Crystal record: Pb4GeCSn2 (P-4m2)

Pb4GeCSn2 was modelled from Si2GeSn (P-4m2; itself made from Si by substitution) by replacing Si by Pb, then making a 1 + 1 superlattice of Ge and C (001) planes.

How was it computed?
VASP relaxed the cell in PBEsol, with PBE PAW potentials (C, Ge_d, Sn_d, Pb_d), a 520 eV cutoff, Gaussian smearing of 0.1 eV. A copy was also relaxed with the machine-learned potential PET-OMAD-S and revTPSS (VASP).

Computing times, on virtual CPUs of a shared Intel Xeon server
Method | k-points | One run
PBEsol (VASP) | 8×8×3 | 3 min on 2 CPUs
revTPSS (VASP) | 8×8×3 | 11 min on 2 CPUs
PET-OMAD-S | n/a | under 1 s on 1 CPU
One run is the wall time to compute the 8-atom cell from scratch, at fixed geometry with those k-points, plus any analysis of its bands, orbitals and charges, which differs between methods.

The formation energy's elemental references include diamond-cubic C. The density of states is a broadened average over interpolated bands, and can be 20% or more from the value at the Fermi level itself.

What does the calculation predict?
Property | Method and value
Formation energy (eV/atom) | PBEsol gives 0.680, PET-OMAD-S gives 0.657, revTPSS gives 0.706
Volume per atom (Å³) | PBEsol gives 30.98, PET-OMAD-S gives 30.91, revTPSS gives 31.61
Bulk modulus (GPa) | PET-OMAD-S gives 42
Density of states within 0.4 eV of E_F (states/eV per atom) | PBEsol gives 0.38, revTPSS gives 0.38

It has no band gap in PBEsol, and the states at the Fermi level are mainly Pb p and Sn p. Local-orbital LDA in the program CP2K disagrees on the volume per atom, giving 28.66 Å³.

What is known of its stability?
At 0 K, local-orbital LDA in the program CP2K finds no imaginary vibration at the zone centre. In PBEsol it is unstable against its elements.

Where are the atoms?
The crystal is tetragonal (P-4m2). Its primitive cell in fractional coordinates:
a, b, c = 4.322, 4.322, 13.265 Å; α, β, γ = 90°, 90°, 90°
Pb 0.5 0 0.1647
Pb 0.5 0 0.6254
Pb 0 0.5 0.3353
Pb 0 0.5 0.8746
C 0.5 0.5 0.25
Ge 0.5 0.5 0.75
Sn 0 0 0.0156
Sn 0 0 0.4844